Monoclinic Pb3As2O8 from first principles

This crystal was modelled from Pb3P2O8 (C2/m) by replacing P by As.

We optimised the atoms and lattice with plane-wave r2SCAN+rVV10 in VASP, keeping the symmetry. We then ran the hybrid HSE06 (VASP) and TM (VASP) on the result. For comparison we relaxed it with rev-vdW-DF2 (VASP).

Computing times, on virtual CPUs of a shared Intel Xeon server
Method | k-points | One run
r2SCAN+rVV10 (VASP) | 6×6×4 | 3.9 min on 6 CPUs
rev-vdW-DF2 (VASP) | 6×6×4 | 2 min on 4 CPUs
LAK (VASP) | 6×6×4 | 7.5 min on 2 CPUs
TM (VASP) | 6×6×4 | 6.2 min on 2 CPUs
HSEsol (VASP) | 3×3×2 | 2.5 min on 16 CPUs
HSE06 (VASP) | 3×3×2 | 2.8 min on 16 CPUs
HSE06+BSE (VASP) | 5×5×4 | 17 min on 16 CPUs
One run is the wall time to compute the 13-atom cell from scratch, at fixed geometry with those k-points, plus any analysis of its bands, orbitals and charges, which differs between methods. Semilocal runs correct the energies, forces and stresses of HSE06 (VASP) for a coarse k-mesh, and a single run's time leaves them out. The time of a method with +BSE in its name includes its semilocal bands and screening, but not the run whose gap it borrows.

A machine-learned potential finds that this structure, once disturbed, distorts and gains at least 13 meV per atom. Spin-orbit coupling is left out of the properties listed below, though the crystal holds Pb. TM is Tao and Mo's meta-GGA, which comes from an expansion of the density matrix. TM typically makes a semiconductor's gap 1.0 eV too narrow. The HSE06 k-mesh is coarse, which can put its gap about 0.05 eV off.

data_Pb3As2O8
_symmetry_space_group_name_H-M 'C2/m'
_symmetry_Int_Tables_number 12
_cell_length_a 9.515
_cell_length_b 5.94
_cell_length_c 7.564
_cell_angle_alpha 90
_cell_angle_beta 116.69
_cell_angle_gamma 90
loop_
_atom_site_label
_atom_site_fract_x
_atom_site_fract_y
_atom_site_fract_z
O1 0.284 0 0.3164
O2 0.711 0 0.0395
O3 0.0316 0.2748 0.2797
As1 0.4057 0 0.2078
Pb1 0 0 0
Pb2 0.2206 0 0.6182

As has 4 O at 1.69 to 1.71 Å.

Band gap (eV): r2SCAN+rVV10 gives 3.65, HSE06 gives 4.47, rev-vdW-DF2 gives 3.13, TM gives 3.25
Formation energy (eV/atom): r2SCAN+rVV10 gives −1.517, rev-vdW-DF2 gives −1.427
Volume per atom (Å³): r2SCAN+rVV10 gives 14.69, rev-vdW-DF2 gives 15.19
Harmonic-mean electron mass (m_e): r2SCAN+rVV10 gives 0.841, TM gives 0.819

In r2SCAN+rVV10 the valence edge is mainly O p and Pb s. Excitons were added by the Bethe-Salpeter equation (HSE06+BSE, in VASP), on r2SCAN bands moved rigidly to the gap of HSE06. In tests, such excitons' binding energies lay 10 to 90% above those of published calculations. The ions are held still. In a polar crystal their screening weakens the real binding, at times severalfold if it is well under 1 eV. The equation's k-mesh and limited bands can put its refractive index 5% off, or 10% near the absorption edge. HSE06's gap is often 1 to 3 eV too narrow in a wide-gap crystal, and about 1 eV in a thin film, which puts the excitons too low by as much, and an index up to 15% too high. In HSE06+BSE, the lowest direct exciton's binding energy is 0.49 eV and the mean refractive index at 589 nm is 2.32. The binding energy counts from the smallest direct gap, and that exciton is dark or weak.